Relaxed structures from a DFT study of Li on Ge's site in GeSi (F-43m)

They can include metastable forms and reference structures, such as a clean host or a free molecule. Learned potentials proposed many of the starting structures, and made any amorphous part.

A periodic cell (Ge63LiSi64, charge +1), relaxed in r2SCAN:
128
Lattice="-11.0936 0 11.0936 0 11.0936 11.0936 -11.0936 11.0936 0" pbc="T T T"
Ge -5.551 5.552 0.007
Ge -8.337 8.349 0.014
Ge -2.745 0.028 2.75
Ge -5.543 2.77 2.772
Ge -8.315 5.545 2.778
Ge -2.759 5.512 2.764
Ge -11.081 8.346 2.763
Ge -5.528 8.297 2.782
Ge -11.077 13.866 2.796
Ge -8.222 11.043 2.874
Si -4.156 4.148 4.161
Si -6.926 6.923 4.168
Si -9.696 9.689 4.194
Si -12.467 12.477 4.176
Ge -5.543 0.017 5.55
Ge -8.321 2.771 5.548
Ge -11.088 5.554 5.542
Ge -13.857 8.33 5.548
Ge -2.773 8.297 5.535
Ge -5.543 5.533 5.551
Ge -8.311 8.297 5.568
Ge -11.082 11.091 5.561
Ge -5.534 11.08 5.56
Ge -13.862 13.864 5.553
Ge -8.312 13.868 5.565
Ge -11.095 16.652 5.566
Si -6.933 4.148 6.938
Si -4.16 6.924 6.934
Si -12.472 9.708 6.944
Si -6.93 9.699 6.942
Si -15.247 12.479 6.943
Si -9.7 12.48 6.947
Si -12.478 15.252 6.941
Si -9.704 6.917 6.951
Ge -8.345 0.029 8.345
Ge -13.867 5.548 8.32
Ge -8.329 5.512 8.336
Ge -16.641 8.331 8.33
Ge -11.09 8.313 8.327
Ge -5.556 8.297 8.323
Ge -0.013 8.353 8.341
Ge -13.861 11.092 8.328
Ge -8.315 11.086 8.327
Ge -2.834 11.07 8.258
Ge -16.637 13.864 8.327
Ge -11.09 13.868 8.327
Ge -5.549 13.87 8.324
Ge -13.866 16.638 8.323
Ge -8.326 16.657 8.336
Si -9.73 4.123 9.719
Si -12.478 6.927 9.71
Si -6.944 6.917 9.711
Si -15.245 9.708 9.716
Si -9.706 9.702 9.712
Si -4.178 9.699 9.696
Si -18.015 12.474 9.722
Si -12.475 12.481 9.713
Si -6.934 12.48 9.709
Si -15.249 15.251 9.71
Si -9.707 15.255 9.715
Si -12.481 18.026 9.707
Li -11.025 0.466 11.149
Ge -11.091 5.537 11.096
Ge -13.861 8.314 11.098
Ge -8.32 8.313 11.096
Ge -2.743 8.36 11.082
Ge -16.628 11.09 11.107
Ge -11.09 11.091 11.097
Ge -5.547 11.091 11.091
Ge -19.402 13.859 11.107
Ge -13.862 13.868 11.098
Ge -8.317 13.867 11.096
Ge -11.09 16.65 11.097
Ge -16.623 16.651 11.092
Si -12.465 4.124 12.46
Si -15.237 6.917 12.483
Si -9.707 6.928 12.481
Si -17.997 9.691 12.491
Si -12.477 9.703 12.482
Si -6.937 9.71 12.476
Si -15.243 12.481 12.487
Si -9.706 12.483 12.481
Si -4.159 12.483 12.468
Si -18.006 15.266 12.5
Si -12.473 15.255 12.48
Si -6.931 15.253 12.484
Si -15.238 18.045 12.483
Si -9.7 18.027 12.488
Si -12.447 20.813 12.469
Si -20.589 12.525 12.703
Ge -11.092 8.313 13.867
Ge -5.54 8.334 13.862
Ge -13.863 11.087 13.871
Ge -8.321 11.092 13.866
Ge -16.627 13.869 13.874
Ge -11.091 13.868 13.87
Ge -19.409 16.646 13.874
Ge -13.853 16.658 13.861
Si -12.477 6.916 15.243
Si -9.71 9.71 15.25
Si -15.24 20.795 15.249
Si -15.247 9.699 15.255
Si -17.977 12.493 15.305
Si -12.479 12.48 15.252
Si -6.935 12.479 15.251
Si -20.781 15.269 15.283
Si -15.243 15.269 15.254
Si -9.704 15.254 15.255
Si -18.02 18.035 15.259
Si -12.474 18.038 15.254
Ge -8.324 8.332 16.645
Ge -11.097 11.09 16.639
Ge -13.865 13.869 16.636
Ge -16.637 16.651 16.644
Si -12.493 9.697 18.006
Si -15.275 12.491 18.005
Si -9.72 12.485 18.024
Si -18.025 15.269 18.04
Si -12.486 15.264 18.014
Si -20.797 18.043 18.04
Si -15.251 18.034 18.031
Si -18.033 20.795 18.038
Ge -11.131 13.85 19.409
Si -12.575 12.421 20.695
Si -15.26 15.259 20.796
Si -18.027 18.038 20.807
Si -20.816 20.806 20.819
Ge -13.862 13.844 22.154

A periodic cell (Ge26LiSi27, charge +1), relaxed in r2SCAN:
54
Lattice="-8.3202 0 8.3202 0 8.3202 8.3202 -8.3202 8.3202 0" pbc="T T T"
Li -8.316 8.404 0.283
Ge -2.805 5.542 2.748
Ge -0.04 2.801 2.764
Ge -5.515 8.314 2.829
Si -4.198 4.165 4.131
Si -6.965 6.946 4.17
Si -9.725 9.715 4.158
Ge -2.806 2.789 5.517
Ge -5.582 5.535 5.531
Ge -0.059 5.592 5.541
Ge -8.353 8.328 5.546
Ge -5.577 11.108 5.55
Ge -2.773 8.332 5.567
Si -6.988 4.155 6.905
Si -9.741 6.944 6.928
Si -4.21 6.945 6.904
Si -12.491 9.718 6.915
Si -6.973 9.722 6.927
Si -9.741 12.484 6.913
Ge -5.568 2.796 8.272
Ge -8.354 5.546 8.299
Ge -2.824 5.553 8.273
Ge -11.124 8.333 8.311
Ge -5.591 8.32 8.298
Ge -8.361 11.112 8.308
Ge -5.588 13.901 8.313
Si -9.746 4.156 9.67
Si -12.5 6.946 9.698
Si -6.984 6.946 9.68
Si -9.739 9.72 9.692
Si -4.208 9.719 9.667
Si -12.52 12.477 9.731
Si -6.971 12.494 9.687
Si -9.886 15.093 9.844
Si -15.068 9.844 9.886
Ge -5.599 5.571 11.07
Ge -8.36 8.326 11.072
Ge -2.827 8.375 11.088
Ge -11.12 11.096 11.094
Ge -5.584 11.109 11.063
Ge -8.338 13.85 11.123
Si -9.757 6.947 12.448
Si -6.981 9.729 12.444
Si -12.468 9.716 12.525
Si -15.269 12.502 12.49
Si -9.74 12.451 12.509
Si -12.523 15.232 12.482
Ge -5.587 8.381 13.842
Ge -8.378 11.05 13.884
Ge -11.123 13.873 13.865
Si -15.252 15.249 15.193
Si -9.657 9.58 15.289
Si -12.496 12.475 15.254
Ge -11.09 11.055 16.597

A periodic cell (Ge63LiSi64, charge +1), relaxed in r2SCAN:
128
Lattice="-11.0936 0 11.0936 0 11.0936 11.0936 -11.0936 11.0936 0" pbc="T T T"
Ge -5.546 5.549 0.007
Li -0.083 0.159 0.121
Ge -2.778 0.035 2.787
Ge -5.541 2.772 2.77
Ge -8.313 5.546 2.777
Ge -2.759 5.518 2.764
Ge -11.07 8.315 2.802
Ge -5.53 8.303 2.78
Ge -8.249 11.077 2.844
Si -4.153 4.152 4.161
Si -6.926 6.928 4.166
Si -9.687 9.703 4.192
Si -12.462 12.484 4.176
Ge -8.315 2.776 5.544
Ge -5.542 5.538 5.55
Ge -2.772 8.304 5.536
Ge -5.547 0.016 5.554
Ge -11.085 5.542 5.551
Ge -0.002 5.554 5.555
Ge -13.859 8.325 5.557
Ge -8.31 8.302 5.566
Ge -11.084 11.091 5.56
Ge -5.538 11.079 5.553
Ge -13.86 13.868 5.555
Ge -8.314 13.868 5.556
Si -6.93 4.155 6.937
Si -9.703 6.92 6.948
Si -4.158 6.93 6.933
Si -12.47 9.706 6.947
Si -6.932 9.703 6.942
Si -15.244 12.479 6.943
Si -9.7 12.483 6.945
Si -12.475 15.256 6.942
Ge -8.32 0.038 8.321
Ge -13.864 5.543 8.323
Ge -8.325 5.521 8.333
Ge -16.64 8.328 8.333
Ge -11.088 8.311 8.329
Ge -5.549 8.308 8.321
Ge -13.86 11.09 8.329
Ge -8.317 11.09 8.327
Ge -16.632 13.869 8.323
Ge -11.09 13.868 8.327
Ge -5.547 13.867 8.323
Ge -13.864 16.642 8.322
Ge -8.325 16.656 8.334
Si -9.722 4.13 9.714
Si -12.476 6.926 9.712
Si -6.94 6.925 9.705
Si -15.243 9.706 9.718
Si -9.705 9.705 9.712
Si -4.173 9.713 9.693
Si -18.012 12.485 9.717
Si -12.473 12.48 9.712
Si -6.936 12.483 9.709
Si -15.245 15.254 9.71
Si -9.705 15.255 9.714
Si -12.475 18.029 9.709
Ge -11.091 5.536 11.096
Ge -5.546 5.544 11.088
Ge -13.859 8.312 11.099
Ge -8.318 8.315 11.094
Ge -2.777 8.333 11.075
Ge -19.429 8.357 11.109
Ge -16.632 11.091 11.101
Ge -11.088 11.091 11.098
Ge -5.548 11.093 11.091
Ge -19.412 13.854 11.106
Ge -13.861 13.865 11.096
Ge -8.319 13.867 11.098
Ge -11.091 16.644 11.097
Si -12.467 4.124 12.465
Si -15.239 6.921 12.484
Si -9.707 6.93 12.479
Si -18.002 9.701 12.498
Si -12.475 9.705 12.482
Si -6.937 9.71 12.477
Si -15.245 12.479 12.484
Si -9.706 12.481 12.482
Si -4.158 12.484 12.464
Si -18.02 15.253 12.496
Si -12.475 15.253 12.48
Si -6.931 15.254 12.482
Si -15.261 18.02 12.49
Si -9.701 18.026 12.484
Si -20.669 12.458 12.593
Si -12.568 20.696 12.598
Ge -8.32 5.548 13.869
Ge -11.091 8.315 13.867
Ge -5.549 8.326 13.864
Ge -13.86 11.091 13.868
Ge -8.319 11.093 13.868
Ge -22.161 13.85 13.863
Ge -16.632 13.864 13.87
Ge -11.09 13.867 13.867
Ge -13.859 16.645 13.864
Si -12.478 6.921 15.242
Si -6.932 12.481 15.249
Si -15.245 9.703 15.251
Si -9.711 9.71 15.25
Si -17.987 12.488 15.296
Si -12.476 12.481 15.251
Si -20.788 15.258 15.269
Si -15.251 15.258 15.257
Si -9.703 15.254 15.252
Si -18.027 18.026 15.261
Si -12.484 18.014 15.274
Si -15.26 20.784 15.268
Ge -8.327 8.328 16.643
Ge -11.095 11.092 16.64
Ge -13.864 13.866 16.637
Ge -16.638 16.645 16.646
Si -12.496 9.706 18.009
Si -15.278 12.488 18.002
Si -9.712 12.491 18.016
Si -18.027 15.263 18.038
Si -12.483 15.255 18.021
Si -20.8 18.038 18.037
Si -15.254 18.027 18.037
Si -18.028 20.791 18.032
Ge -11.105 8.359 19.43
Ge -13.909 11.097 19.365
Ge -11.118 13.853 19.409
Si -12.516 12.416 20.714
Si -15.253 15.25 20.8
Si -18.028 18.036 20.811
Si -20.778 20.815 20.782
Ge -13.843 13.834 22.151

A periodic cell (Ge26LiSi27, charge +1), relaxed in HSE06:
54
Lattice="-8.3202 0 8.3202 0 8.3202 8.3202 -8.3202 8.3202 0" pbc="T T T"
Ge -5.476 5.5 0.065
Ge -2.793 0.067 2.806
Ge -5.524 2.782 2.795
Ge -8.258 5.495 2.851
Si -4.152 4.203 4.169
Si -6.908 6.987 4.155
Si -9.696 9.739 4.185
Ge -5.518 0.07 5.528
Ge -5.515 5.605 5.546
Ge -8.32 8.326 5.55
Ge -8.309 2.798 5.576
Ge -2.77 2.809 5.553
Ge -11.079 5.55 5.563
Si -6.916 4.22 6.909
Si -9.703 6.953 6.94
Si -4.132 7.013 6.924
Si -12.459 9.738 6.948
Si -6.931 9.716 6.93
Si -9.688 12.486 6.954
Li -0.425 7.679 7.906
Ge -5.642 2.724 8.284
Ge -11.062 2.795 8.334
Ge -8.322 5.556 8.319
Ge -2.8 5.553 8.301
Ge -11.093 8.327 8.323
Ge -5.548 8.334 8.326
Ge -8.315 11.085 8.326
Si -15.513 9.568 9.457
Si -9.731 4.22 9.725
Si -12.487 6.989 9.734
Si -6.943 6.954 9.698
Si -9.711 9.717 9.71
Si -4.162 9.736 9.688
Si -12.542 12.423 9.712
Si -6.929 12.453 9.713
Si -9.87 15.033 9.987
Ge -8.357 2.727 11.003
Ge -13.979 8.41 10.983
Ge -5.572 5.542 11.07
Ge -11.095 5.604 11.124
Ge -8.315 8.335 11.092
Ge -11.11 11.089 11.091
Si -12.524 9.692 12.438
Si -15.252 12.422 12.42
Si -9.717 7.012 12.507
Si -6.952 9.739 12.476
Si -9.73 12.446 12.509
Si -12.486 15.202 12.477
Ge -8.34 5.548 13.835
Ge -11.038 8.454 13.922
Ge -13.872 11.089 13.852
Si -14.977 15.029 15.079
Si -12.452 12.446 15.231
Si -9.572 9.767 15.381

A periodic cell (Ge26LiSi27, net moment 1 μB), relaxed in HSE06:
54
Lattice="-8.3202 0 8.3202 0 8.3202 8.3202 -8.3202 8.3202 0" pbc="T T T"
Ge -5.514 5.522 0.016
Ge -2.788 0.062 2.768
Ge -5.551 2.778 2.772
Ge -8.297 5.508 2.825
Si -4.169 4.186 4.15
Si -6.922 6.977 4.141
Si -9.695 9.733 4.161
Ge -5.55 0.044 5.529
Ge -2.791 2.781 5.536
Ge -0.036 5.528 5.495
Ge -5.551 5.572 5.535
Ge -8.327 8.321 5.541
Ge -11.091 5.537 5.554
Si -6.938 4.176 6.911
Si -9.711 6.941 6.931
Si -4.157 6.982 6.901
Si -12.487 9.722 6.942
Si -6.936 9.717 6.92
Si -9.712 12.472 6.928
Ge -5.611 2.743 8.312
Ge -8.332 5.538 8.314
Ge -2.828 5.525 8.278
Ge -11.104 8.317 8.315
Ge -5.557 8.321 8.312
Ge -8.33 11.085 8.315
Li -8.364 16.297 8.348
Si -15.397 9.631 9.578
Si -9.733 4.173 9.708
Si -6.95 6.941 9.692
Si -12.51 6.974 9.719
Si -9.721 9.71 9.703
Si -4.173 9.736 9.671
Si -12.531 12.434 9.705
Si -6.944 12.472 9.696
Si -9.905 15.028 9.907
Ge -8.317 2.753 11.036
Ge -13.923 8.411 11.039
Ge -5.572 5.539 11.073
Ge -11.108 5.577 11.088
Ge -8.329 8.318 11.087
Ge -11.109 11.088 11.095
Si -15.27 12.445 12.445
Si -9.739 6.978 12.488
Si -12.488 9.683 12.478
Si -6.962 9.728 12.47
Si -9.716 12.432 12.518
Si -12.487 15.214 12.47
Ge -11.045 8.416 13.914
Ge -13.864 11.096 13.85
Ge -8.345 11.06 13.915
Si -15.119 15.082 15.103
Si -12.456 12.444 15.257
Si -9.565 9.622 15.39
Ge -11.046 11.065 16.607

A periodic cell (Ge26LiSi27, charge -1), relaxed in HSE06:
54
Lattice="-8.3202 0 8.3202 0 8.3202 8.3202 -8.3202 8.3202 0" pbc="T T T"
Li -7.051 7.075 1.267
Si -4.198 4.2 4.124
Si -6.953 6.982 4.101
Si -9.747 9.741 4.105
Ge -2.813 2.795 5.506
Ge -5.557 5.617 5.511
Ge -8.358 8.352 5.498
Si -4.118 7.029 6.841
Si -6.98 4.2 6.883
Si -9.743 6.969 6.897
Si -12.535 9.741 6.893
Si -6.957 9.734 6.891
Si -9.749 12.519 6.89
Ge -5.625 2.781 8.282
Ge -8.348 5.588 8.293
Ge -2.835 5.574 8.278
Ge -5.562 8.328 8.264
Ge -11.143 8.351 8.282
Ge -8.369 11.109 8.269
Si -15.42 9.666 9.544
Si -4.142 9.725 9.606
Si -9.721 15.345 9.572
Si -9.76 4.205 9.667
Si -12.541 6.981 9.686
Si -6.958 6.968 9.68
Si -9.747 9.734 9.681
Si -12.518 12.47 9.673
Si -6.983 12.51 9.655
Ge -8.359 2.785 11.018
Ge -2.798 8.334 11.035
Ge -5.585 5.545 11.053
Ge -11.131 5.616 11.083
Ge -8.375 8.325 11.075
Ge -13.871 8.495 11.089
Ge -11.153 11.079 11.092
Ge -5.585 11.134 11.054
Ge -8.421 13.888 11.066
Si -15.283 12.47 12.441
Si -12.532 15.284 12.428
Si -9.801 7.023 12.518
Si -7.035 9.723 12.495
Si -9.76 12.474 12.472
Si -12.36 9.615 12.598
Ge -8.361 5.572 13.803
Ge -5.605 8.335 13.841
Ge -13.864 11.079 13.807
Ge -11.138 13.908 13.82
Ge -8.465 11.093 13.956
Ge -10.764 8.583 14.183
Si -12.478 12.469 15.2
Si -15.389 15.346 15.235
Si -8.636 8.555 16.331
Ge -10.99 11.091 16.502
Ge -13.893 13.886 16.536

A periodic cell (Ge26LiSi27, charge -2, net moment 1 μB), relaxed in HSE06:
54
Lattice="-8.3202 0 8.3202 0 8.3202 8.3202 -8.3202 8.3202 0" pbc="T T T"
Li -7.064 7.081 1.254
Si -4.2 4.224 4.117
Si -6.953 6.985 4.098
Si -9.752 9.745 4.102
Ge -2.819 2.806 5.502
Ge -5.563 5.618 5.527
Ge -8.359 8.354 5.497
Si -6.995 4.185 6.845
Si -4.124 7.038 6.845
Si -9.741 6.966 6.898
Si -12.536 9.742 6.889
Si -6.958 9.735 6.9
Si -9.749 12.532 6.887
Ge -5.626 2.795 8.271
Ge -8.357 5.556 8.284
Ge -2.838 5.578 8.284
Ge -5.564 8.328 8.28
Ge -11.14 8.353 8.283
Ge -8.367 11.123 8.273
Si -15.425 9.678 9.531
Si -9.799 4.184 9.642
Si -4.168 9.761 9.628
Si -9.725 15.371 9.563
Si -12.543 6.987 9.687
Si -6.97 6.954 9.67
Si -9.738 9.734 9.685
Si -12.513 12.466 9.68
Si -6.98 12.53 9.661
Ge -8.37 2.794 11.007
Ge -2.814 8.34 11.033
Ge -5.584 5.545 11.057
Ge -11.113 5.618 11.074
Ge -8.359 8.325 11.079
Ge -13.876 8.5 11.086
Ge -11.127 11.092 11.106
Ge -5.585 11.135 11.055
Ge -8.44 13.896 11.065
Si -15.282 12.464 12.443
Si -12.512 15.267 12.442
Si -9.797 7.036 12.516
Si -7.011 9.761 12.473
Si -9.703 12.447 12.509
Si -12.362 9.635 12.597
Ge -8.353 5.579 13.799
Ge -5.601 8.339 13.821
Ge -13.857 11.09 13.829
Ge -11.122 13.871 13.834
Ge -8.471 10.981 13.998
Ge -10.779 8.574 14.181
Si -12.454 12.45 15.249
Si -15.393 15.374 15.229
Si -8.66 8.589 16.297
Ge -10.971 10.985 16.486
Ge -13.897 13.897 16.52

A periodic cell (Ge26LiSi27, charge -3), relaxed in HSE06:
54
Lattice="-8.3202 0 8.3202 0 8.3202 8.3202 -8.3202 8.3202 0" pbc="T T T"
Li -7.085 7.092 1.233
Si -4.204 4.246 4.114
Si -6.96 6.991 4.093
Si -9.757 9.747 4.097
Ge -2.82 2.818 5.497
Ge -5.571 5.626 5.537
Ge -8.363 8.357 5.5
Si -7.01 4.164 6.805
Si -9.742 6.955 6.898
Si -4.133 7.055 6.853
Si -12.536 9.747 6.883
Si -6.955 9.736 6.904
Si -9.75 12.544 6.889
Ge -5.627 2.809 8.263
Ge -8.366 5.521 8.274
Ge -2.838 5.593 8.289
Ge -5.568 8.331 8.304
Ge -11.137 8.357 8.28
Ge -8.365 11.13 8.276
Si -15.436 9.697 9.52
Si -9.84 4.159 9.619
Si -4.19 9.8 9.649
Si -9.727 15.408 9.553
Si -6.982 6.935 9.663
Si -12.547 6.991 9.682
Si -9.734 9.736 9.69
Si -12.502 12.465 9.682
Si -6.98 12.553 9.661
Ge -8.379 2.809 11.005
Ge -2.836 8.343 11.034
Ge -5.579 5.542 11.06
Ge -11.1 5.623 11.066
Ge -8.337 8.331 11.081
Ge -13.883 8.502 11.077
Ge -11.111 11.102 11.121
Ge -5.587 11.144 11.053
Ge -8.463 13.903 11.064
Si -9.793 7.053 12.511
Si -6.984 9.8 12.455
Si -9.647 12.405 12.55
Si -15.281 12.465 12.452
Si -12.492 15.244 12.46
Si -12.369 9.646 12.594
Ge -8.351 5.592 13.799
Ge -5.594 8.341 13.801
Ge -13.846 11.102 13.846
Ge -11.107 13.823 13.851
Ge -8.467 10.855 14.036
Ge -10.786 8.578 14.183
Si -15.399 15.407 15.225
Si -12.419 12.41 15.306
Si -8.699 8.657 16.249
Ge -10.934 10.852 16.48
Ge -13.896 13.904 16.5

A periodic cell (Ge26LiSi27, charge +1), relaxed in DD-RSH-CAM:
54
Lattice="-8.3202 0 8.3202 0 8.3202 8.3202 -8.3202 8.3202 0" pbc="T T T"
Ge -5.474 5.509 0.061
Ge -2.798 0.063 2.813
Ge -5.52 2.79 2.797
Ge -8.259 5.503 2.853
Si -6.9 6.991 4.15
Si -4.148 4.212 4.171
Si -9.694 9.741 4.182
Ge -5.511 0.067 5.524
Ge -8.316 8.327 5.546
Ge -8.306 2.797 5.581
Ge -2.769 2.814 5.554
Ge -11.078 5.548 5.565
Ge -5.516 5.612 5.551
Si -6.914 4.218 6.912
Si -9.701 6.955 6.94
Si -4.119 7.013 6.92
Si -12.461 9.74 6.95
Si -6.931 9.717 6.931
Si -9.688 12.498 6.953
Li -0.429 7.645 7.909
Ge -5.656 2.713 8.29
Ge -11.057 2.793 8.335
Ge -8.321 5.559 8.32
Ge -2.804 5.555 8.315
Ge -11.095 8.327 8.326
Ge -5.542 8.334 8.32
Ge -8.317 11.092 8.325
Si -15.556 9.537 9.412
Si -9.727 4.216 9.727
Si -12.494 6.994 9.742
Si -6.943 6.961 9.698
Si -9.711 9.717 9.711
Si -4.161 9.735 9.691
Si -12.548 12.409 9.71
Si -6.927 12.459 9.713
Si -9.857 15.053 9.977
Ge -8.349 2.714 10.988
Ge -14.001 8.428 10.963
Ge -5.577 5.538 11.066
Ge -11.09 5.612 11.121
Ge -8.32 8.335 11.099
Ge -11.114 11.084 11.095
Si -12.528 9.676 12.433
Si -15.255 12.408 12.415
Si -9.721 7.011 12.519
Si -6.948 9.739 12.476
Si -9.729 12.44 12.509
Si -12.489 15.198 12.476
Ge -8.326 5.553 13.833
Ge -13.868 11.084 13.847
Ge -11.026 8.472 13.934
Si -14.993 15.056 15.098
Si -12.454 12.439 15.232
Si -9.547 9.757 15.405

A periodic cell (Ge26LiSi27, net moment 1 μB), relaxed in DD-RSH-CAM:
54
Lattice="-8.3202 0 8.3202 0 8.3202 8.3202 -8.3202 8.3202 0" pbc="T T T"
Ge -2.798 0.055 2.776
Ge -5.549 2.784 2.769
Ge -8.306 5.515 2.825
Si -4.172 4.195 4.15
Si -6.921 6.981 4.131
Si -9.697 9.732 4.155
Ge -5.546 0.049 5.523
Ge -2.791 2.788 5.531
Ge -5.555 5.584 5.536
Ge -8.328 8.321 5.538
Ge -11.087 5.532 5.558
Si -6.935 4.173 6.907
Si -9.711 6.943 6.934
Si -4.148 6.985 6.896
Si -12.489 9.73 6.941
Si -6.937 9.716 6.919
Si -9.714 12.481 6.926
Ge -5.619 2.742 8.319
Ge -13.835 5.529 8.331
Ge -8.329 5.538 8.312
Ge -2.836 5.526 8.285
Ge -11.108 8.323 8.316
Ge -5.555 8.32 8.308
Ge -8.331 11.092 8.311
Li -8.354 16.236 8.363
Si -15.426 9.618 9.542
Si -9.734 4.176 9.707
Si -6.953 6.945 9.693
Si -12.515 6.978 9.72
Si -9.721 9.714 9.704
Si -4.171 9.735 9.671
Si -12.531 12.426 9.703
Si -6.945 12.479 9.696
Si -9.903 15.043 9.898
Ge -8.319 2.751 11.026
Ge -13.939 8.426 11.022
Ge -5.576 5.537 11.07
Ge -11.108 5.585 11.087
Ge -8.334 8.323 11.092
Ge -11.114 11.084 11.104
Si -15.268 12.434 12.442
Si -9.744 6.981 12.495
Si -12.487 9.666 12.479
Si -6.962 9.735 12.471
Si -9.71 12.424 12.519
Si -12.489 15.21 12.474
Ge -8.35 5.535 13.815
Ge -13.859 11.091 13.849
Ge -11.027 8.432 13.933
Ge -8.351 11.053 13.927
Si -15.115 15.097 15.099
Si -12.451 12.433 15.259
Si -9.527 9.599 15.428
Ge -11.033 11.057 16.609

A periodic cell (Ge26LiSi27, charge -1), relaxed in DD-RSH-CAM:
54
Lattice="-8.3202 0 8.3202 0 8.3202 8.3202 -8.3202 8.3202 0" pbc="T T T"
Li -7.053 7.077 1.265
Si -4.199 4.2 4.123
Si -6.952 6.983 4.095
Si -9.747 9.74 4.103
Ge -2.813 2.795 5.506
Ge -5.556 5.62 5.513
Ge -8.357 8.351 5.497
Si -4.113 7.036 6.833
Si -6.984 4.195 6.875
Si -9.744 6.966 6.896
Si -12.536 9.741 6.893
Si -6.955 9.734 6.891
Si -9.749 12.521 6.89
Ge -5.628 2.781 8.281
Ge -8.348 5.584 8.293
Ge -2.836 5.579 8.277
Ge -5.558 8.328 8.264
Ge -11.144 8.35 8.283
Ge -8.369 11.11 8.27
Si -15.425 9.662 9.538
Si -4.138 9.732 9.602
Si -9.717 15.351 9.566
Si -9.767 4.201 9.662
Si -12.547 6.982 9.688
Si -6.958 6.969 9.679
Si -9.747 9.733 9.683
Si -12.517 12.468 9.673
Si -6.982 12.514 9.656
Ge -8.36 2.785 11.014
Ge -2.799 8.334 11.031
Ge -5.585 5.544 11.052
Ge -11.129 5.619 11.084
Ge -8.376 8.325 11.079
Ge -13.872 8.505 11.089
Ge -11.154 11.076 11.097
Ge -5.586 11.131 11.053
Ge -8.428 13.89 11.066
Si -15.283 12.468 12.443
Si -12.531 15.285 12.428
Si -9.808 7.03 12.524
Si -7.038 9.73 12.499
Si -9.754 12.465 12.479
Si -12.351 9.605 12.607
Ge -8.362 5.576 13.802
Ge -5.608 8.336 13.84
Ge -13.859 11.075 13.806
Ge -11.139 13.903 13.82
Ge -8.479 11.073 13.974
Ge -10.749 8.597 14.199
Si -12.471 12.46 15.206
Si -15.395 15.353 15.239
Si -8.642 8.565 16.324
Ge -10.973 11.072 16.488
Ge -13.893 13.887 16.529

A periodic cell (Ge26LiSi27, charge -2, net moment 1 μB), relaxed in DD-RSH-CAM:
54
Lattice="-8.3202 0 8.3202 0 8.3202 8.3202 -8.3202 8.3202 0" pbc="T T T"
Li -7.066 7.083 1.252
Si -4.201 4.226 4.117
Si -6.952 6.986 4.093
Si -9.752 9.745 4.1
Ge -2.818 2.806 5.502
Ge -5.562 5.621 5.528
Ge -8.358 8.354 5.496
Si -6.999 4.182 6.839
Si -4.118 7.046 6.839
Si -9.742 6.965 6.897
Si -12.537 9.743 6.889
Si -6.957 9.736 6.899
Si -9.749 12.535 6.887
Ge -5.63 2.795 8.271
Ge -8.358 5.552 8.283
Ge -2.839 5.582 8.284
Ge -5.561 8.327 8.28
Ge -11.142 8.352 8.284
Ge -8.367 11.123 8.273
Si -15.43 9.674 9.526
Si -9.806 4.18 9.638
Si -4.166 9.764 9.626
Si -9.721 15.379 9.556
Si -12.549 6.987 9.688
Si -6.971 6.953 9.669
Si -9.739 9.735 9.686
Si -12.511 12.464 9.68
Si -6.98 12.536 9.66
Ge -8.37 2.794 11.004
Ge -2.814 8.339 11.03
Ge -5.583 5.544 11.057
Ge -11.111 5.621 11.074
Ge -8.36 8.324 11.082
Ge -13.877 8.508 11.085
Ge -11.129 11.089 11.111
Ge -5.586 11.134 11.054
Ge -8.447 13.898 11.064
Si -15.283 12.462 12.444
Si -12.511 15.266 12.443
Si -9.804 7.044 12.522
Si -7.013 9.763 12.475
Si -9.698 12.439 12.516
Si -12.355 9.625 12.604
Ge -8.353 5.583 13.798
Ge -5.603 8.338 13.821
Ge -13.852 11.087 13.828
Ge -11.121 13.866 13.835
Ge -8.478 10.964 14.01
Ge -10.765 8.587 14.195
Si -15.4 15.381 15.234
Si -12.448 12.442 15.255
Si -8.666 8.599 16.29
Ge -10.958 10.968 16.478
Ge -13.898 13.898 16.513

A periodic cell (Ge26LiSi27, charge -3), relaxed in DD-RSH-CAM:
54
Lattice="-8.3202 0 8.3202 0 8.3202 8.3202 -8.3202 8.3202 0" pbc="T T T"
Li -7.087 7.094 1.23
Si -4.203 4.248 4.114
Si -6.961 6.992 4.087
Si -9.757 9.747 4.097
Ge -2.82 2.819 5.497
Ge -5.571 5.63 5.537
Ge -8.363 8.357 5.499
Si -7.012 4.163 6.803
Si -9.742 6.956 6.898
Si -4.129 7.061 6.852
Si -12.536 9.748 6.883
Si -6.955 9.736 6.904
Si -9.75 12.546 6.889
Ge -5.628 2.808 8.263
Ge -8.367 5.518 8.273
Ge -2.838 5.595 8.29
Ge -5.569 8.329 8.304
Ge -11.138 8.357 8.28
Ge -8.366 11.13 8.276
Si -15.441 9.694 9.515
Si -9.723 15.415 9.547
Si -9.843 4.158 9.617
Si -4.191 9.8 9.65
Si -6.983 6.931 9.662
Si -12.552 6.992 9.68
Si -9.734 9.736 9.69
Si -12.501 12.463 9.683
Si -6.983 12.559 9.659
Ge -8.38 2.809 11.003
Ge -2.836 8.341 11.034
Ge -5.578 5.54 11.06
Ge -11.1 5.627 11.065
Ge -8.337 8.33 11.08
Ge -13.884 8.508 11.077
Ge -11.109 11.1 11.124
Ge -5.588 11.148 11.052
Ge -8.469 13.904 11.064
Si -9.795 7.059 12.514
Si -6.984 9.799 12.455
Si -15.281 12.463 12.453
Si -12.49 15.24 12.461
Si -12.363 9.642 12.6
Si -9.643 12.399 12.556
Ge -8.35 5.594 13.799
Ge -5.593 8.339 13.801
Ge -13.844 11.1 13.847
Ge -11.105 13.819 13.853
Ge -8.469 10.841 14.045
Ge -10.774 8.589 14.195
Si -15.404 15.414 15.228
Si -12.413 12.403 15.31
Si -8.705 8.666 16.242
Ge -10.925 10.838 16.477
Ge -13.897 13.904 16.493
